Relaxed structures: RbSiH3

In RbSiH3, a fraction x of the Si atoms was replaced by Ge. Every composition used one cell of 10 atoms with 2 of these sites, and the atoms and the lattice relaxed.

RbSiH3 (P21/m), relaxed in PBEsol (GPAW) (doubtful: two programs disagree under PBEsol):
{"group": "P2_1/m", "cell": {"a": 4.836, "b": 5.324, "c": 6.916, "beta": 108.75}, "sites": [["H", "2e", 0.1172, 0.25, 0.8439], ["H", "4f", 0.3577, 0.039, 0.6657], ["Rb", "2e", 0.1167, 0.25, 0.2563], ["Si", "2e", 0.432, 0.25, 0.8317]]}

RbSiH3 (P21/m), relaxed in N12 (VASP):
{"group": "P2_1/m", "cell": {"a": 4.911, "b": 5.544, "c": 7.119, "beta": 109.46}, "sites": [["H", "2e", 0.1369, 0.25, 0.8385], ["H", "4f", 0.3561, 0.0507, 0.6611], ["Rb", "2e", 0.1098, 0.25, 0.2454], ["Si", "2e", 0.4329, 0.25, 0.8169]]}

RbSiH3 (P21/m), relaxed in r2SCAN+SOC (our DFT code):
{"group": "P2_1/m", "cell": {"a": 4.947, "b": 5.512, "c": 7.106, "beta": 109.05}, "sites": [["H", "2e", 0.1314, 0.25, 0.8382], ["H", "4f", 0.3536, 0.0462, 0.6589], ["Rb", "2e", 0.1118, 0.25, 0.2481], ["Si", "2e", 0.4295, 0.25, 0.8165]]}

RbSiH3 (P21/m), relaxed in HISS (our DFT code):
{"group": "P2_1/m", "cell": {"a": 4.946, "b": 5.536, "c": 7.129, "beta": 109.35}, "sites": [["H", "2e", 0.1363, 0.25, 0.8408], ["H", "4f", 0.3565, 0.0478, 0.6612], ["Rb", "2e", 0.1113, 0.25, 0.2479], ["Si", "2e", 0.4312, 0.25, 0.817]]}

Rb2SiGeH6 (Pm), relaxed in PBEsol (GPAW) (doubtful: two programs disagree under PBEsol):
{"group": "Pm", "cell": {"a": 4.825, "b": 5.409, "c": 6.974, "beta": 108.72}, "sites": [["Ge", "1a", 0.4366, 0, 0.8354], ["H", "1a", 0.1007, 0, 0.8379], ["H", "1b", 0.8817, 0.5, 0.1563], ["H", "2c", 0.3575, 0.2152, 0.6609], ["H", "2c", 0.6466, 0.2922, 0.3369], ["Rb", "1a", 0.1181, 0, 0.2576], ["Rb", "1b", 0.8863, 0.5, 0.7445], ["Si", "1b", 0.5683, 0.5, 0.1728]]}

Rb2SiGeH6 (Pm), relaxed in LDA (our DFT code):
{"group": "Pm", "cell": {"a": 4.723, "b": 5.299, "c": 6.822, "beta": 108.44}, "sites": [["Ge", "1a", 0.4346, 0, 0.8335], ["H", "1a", 0.0963, 0, 0.8375], ["H", "1b", 0.8894, 0.5, 0.1576], ["H", "2c", 0.356, 0.2175, 0.6581], ["H", "2c", 0.6477, 0.2885, 0.3402], ["Rb", "1a", 0.1176, 0, 0.257], ["Rb", "1b", 0.8849, 0.5, 0.7443], ["Si", "1b", 0.5696, 0.5, 0.1735]]}

Rb2SiGeH6 (Pm), relaxed in N12 (VASP):
{"group": "Pm", "cell": {"a": 4.927, "b": 5.589, "c": 7.181, "beta": 109.43}, "sites": [["Ge", "1a", 0.4381, 0, 0.8251], ["H", "1a", 0.1211, 0, 0.8353], ["H", "1b", 0.8595, 0.5, 0.1585], ["H", "2c", 0.3569, 0.2048, 0.6603], ["H", "2c", 0.6464, 0.3023, 0.3377], ["Rb", "1a", 0.1152, 0, 0.2505], ["Rb", "1b", 0.8929, 0.5, 0.7511], ["Si", "1b", 0.5666, 0.5, 0.1835]]}

Rb2SiGeH6 (Pm), relaxed in r2SCAN+SOC (our DFT code):
{"group": "Pm", "cell": {"a": 4.956, "b": 5.555, "c": 7.163, "beta": 109.18}, "sites": [["Ge", "1a", 0.4345, 0, 0.8211], ["H", "1a", 0.1195, 0, 0.8338], ["H", "1b", 0.8623, 0.5, 0.1583], ["H", "2c", 0.3538, 0.208, 0.6563], ["H", "2c", 0.6517, 0.2977, 0.3429], ["Rb", "1a", 0.1134, 0, 0.2501], ["Rb", "1b", 0.8902, 0.5, 0.7517], ["Si", "1b", 0.5691, 0.5, 0.1868]]}

Rb2SiGeH6 (Pm), relaxed in HISS (our DFT code):
{"group": "Pm", "cell": {"a": 4.956, "b": 5.578, "c": 7.183, "beta": 109.45}, "sites": [["Ge", "1a", 0.4358, 0, 0.8219], ["H", "1a", 0.1239, 0, 0.8371], ["H", "1b", 0.8575, 0.5, 0.1555], ["H", "2c", 0.3574, 0.2069, 0.659], ["H", "2c", 0.6481, 0.2991, 0.34], ["Rb", "1a", 0.1132, 0, 0.2504], ["Rb", "1b", 0.8913, 0.5, 0.7513], ["Si", "1b", 0.5674, 0.5, 0.1856]]}

RbGeH3 (P21/m), relaxed in PBEsol (GPAW) (doubtful: two programs disagree under PBEsol):
{"group": "P2_1/m", "cell": {"a": 4.82, "b": 5.475, "c": 7.028, "beta": 108.73}, "sites": [["Ge", "2e", 0.4367, 0.25, 0.8323], ["H", "2e", 0.1022, 0.25, 0.8391], ["H", "4f", 0.3536, 0.0374, 0.6596], ["Rb", "2e", 0.116, 0.25, 0.2577]]}

RbGeH3 (P21/m), relaxed in LDA (our DFT code):
{"group": "P2_1/m", "cell": {"a": 4.713, "b": 5.363, "c": 6.869, "beta": 108.42}, "sites": [["Ge", "2e", 0.435, 0.25, 0.8295], ["H", "2e", 0.0977, 0.25, 0.8373], ["H", "4f", 0.3527, 0.035, 0.6559], ["Rb", "2e", 0.1154, 0.25, 0.2558]]}

RbGeH3 (P21/m), relaxed in N12 (VASP):
{"group": "P2_1/m", "cell": {"a": 4.948, "b": 5.617, "c": 7.238, "beta": 109.27}, "sites": [["Ge", "2e", 0.4379, 0.25, 0.8235], ["H", "2e", 0.1245, 0.25, 0.8381], ["H", "4f", 0.3538, 0.0461, 0.6604], ["Rb", "2e", 0.1121, 0.25, 0.2539]]}

RbGeH3 (P21/m), relaxed in HISS (our DFT code):
{"group": "P2_1/m", "cell": {"a": 4.962, "b": 5.615, "c": 7.235, "beta": 109.55}, "sites": [["Ge", "2e", 0.4368, 0.25, 0.82], ["H", "2e", 0.1284, 0.25, 0.8405], ["H", "4f", 0.3532, 0.0444, 0.6584], ["Rb", "2e", 0.1113, 0.25, 0.2514]]}
